Relaxed structures: TiCo2

In TiCo2, one Ti atom in 8 was replaced by Y, Rh or La. All runs used one cell of 24 atoms, in which the atoms and the lattice relaxed.

Y substituting for Ti in TiCo2 (Fd-3m), 1 in 8, relaxed in r2SCAN (our DFT code):
{"group": "P-43m", "cell": {"a": 6.644}, "sites": [["Co", "4e", 0.3751, 0.3751, 0.6249], ["Co", "12i", 0.1302, 0.1302, 0.6145], ["Ti", "3c", 0, 0.5, 0.5], ["Ti", "4e", 0.2598, 0.2598, 0.2598], ["Y", "1a", 0, 0, 0]]}

Y substituting for Ti in TiCo2 (Fd-3m), 1 in 8, relaxed in PBEsol (our DFT code):
{"group": "P-43m", "cell": {"a": 6.615}, "sites": [["Co", "4e", 0.3753, 0.3753, 0.6247], ["Co", "12i", 0.13, 0.13, 0.6152], ["Ti", "3c", 0, 0.5, 0.5], ["Ti", "4e", 0.2591, 0.2591, 0.2591], ["Y", "1a", 0, 0, 0]]}

Y substituting for Ti in TiCo2 (Fd-3m), 1 in 8, relaxed in SOGGA (VASP):
{"group": "P-43m", "cell": {"a": 6.592}, "sites": [["Co", "4e", 0.3753, 0.3753, 0.6247], ["Co", "12i", 0.1299, 0.1299, 0.6155], ["Ti", "3c", 0, 0.5, 0.5], ["Ti", "4e", 0.2586, 0.2586, 0.2586], ["Y", "1a", 0, 0, 0]]}

Y substituting for Ti in TiCo2 (Fd-3m), 1 in 8, relaxed in r2SCAN+SOC (our DFT code):
{"group": "P-43m", "cell": {"a": 6.643}, "sites": [["Co", "4e", 0.3752, 0.3752, 0.6248], ["Co", "12i", 0.1301, 0.1301, 0.6148], ["Ti", "3c", 0, 0.5, 0.5], ["Ti", "4e", 0.2595, 0.2595, 0.2595], ["Y", "1a", 0, 0, 0]]}

Rh substituting for Ti in TiCo2 (Fd-3m), 1 in 8, relaxed in r2SCAN (our DFT code):
{"group": "P-43m", "cell": {"a": 6.565}, "sites": [["Co", "4e", 0.3766, 0.3766, 0.6234], ["Co", "12i", 0.1274, 0.1274, 0.6227], ["Rh", "1a", 0, 0, 0], ["Ti", "3c", 0, 0.5, 0.5], ["Ti", "4e", 0.2367, 0.2367, 0.2367]]}

Rh substituting for Ti in TiCo2 (Fd-3m), 1 in 8, relaxed in PBEsol (our DFT code):
{"group": "P-43m", "cell": {"a": 6.54}, "sites": [["Co", "4e", 0.3765, 0.3765, 0.6235], ["Co", "12i", 0.1271, 0.1271, 0.6228], ["Rh", "1a", 0, 0, 0], ["Ti", "3c", 0, 0.5, 0.5], ["Ti", "4e", 0.2375, 0.2375, 0.2375]]}

Rh substituting for Ti in TiCo2 (Fd-3m), 1 in 8, relaxed in SOGGA (VASP):
{"group": "P-43m", "cell": {"a": 6.518}, "sites": [["Co", "4e", 0.3764, 0.3764, 0.6236], ["Co", "12i", 0.1269, 0.1269, 0.623], ["Rh", "1a", 0, 0, 0], ["Ti", "3c", 0, 0.5, 0.5], ["Ti", "4e", 0.2379, 0.2379, 0.2379]]}

Rh substituting for Ti in TiCo2 (Fd-3m), 1 in 8, relaxed in r2SCAN+SOC (our DFT code):
{"group": "P-43m", "cell": {"a": 6.564}, "sites": [["Co", "4e", 0.3767, 0.3767, 0.6233], ["Co", "12i", 0.1273, 0.1273, 0.6227], ["Rh", "1a", 0, 0, 0], ["Ti", "3c", 0, 0.5, 0.5], ["Ti", "4e", 0.2369, 0.2369, 0.2369]]}

La substituting for Ti in TiCo2 (Fd-3m), 1 in 8, relaxed in r2SCAN (our DFT code):
{"group": "P-43m", "cell": {"a": 6.674}, "sites": [["Co", "4e", 0.3757, 0.3757, 0.6243], ["Co", "12i", 0.1328, 0.1328, 0.61], ["La", "1a", 0, 0, 0], ["Ti", "3c", 0, 0.5, 0.5], ["Ti", "4e", 0.2638, 0.2638, 0.2638]]}

La substituting for Ti in TiCo2 (Fd-3m), 1 in 8, relaxed in PBEsol (our DFT code):
{"group": "P-43m", "cell": {"a": 6.641}, "sites": [["Co", "4e", 0.3759, 0.3759, 0.6241], ["Co", "12i", 0.1325, 0.1325, 0.6111], ["La", "1a", 0, 0, 0], ["Ti", "3c", 0, 0.5, 0.5], ["Ti", "4e", 0.2624, 0.2624, 0.2624]]}

La substituting for Ti in TiCo2 (Fd-3m), 1 in 8, relaxed in SOGGA (VASP):
{"group": "P-43m", "cell": {"a": 6.616}, "sites": [["Co", "4e", 0.3759, 0.3759, 0.6241], ["Co", "12i", 0.1321, 0.1321, 0.6118], ["La", "1a", 0, 0, 0], ["Ti", "3c", 0, 0.5, 0.5], ["Ti", "4e", 0.2615, 0.2615, 0.2615]]}

La substituting for Ti in TiCo2 (Fd-3m), 1 in 8, relaxed in r2SCAN+SOC (our DFT code):
{"group": "P-43m", "cell": {"a": 6.673}, "sites": [["Co", "4e", 0.3757, 0.3757, 0.6243], ["Co", "12i", 0.1327, 0.1327, 0.6102], ["La", "1a", 0, 0, 0], ["Ti", "3c", 0, 0.5, 0.5], ["Ti", "4e", 0.2633, 0.2633, 0.2633]]}
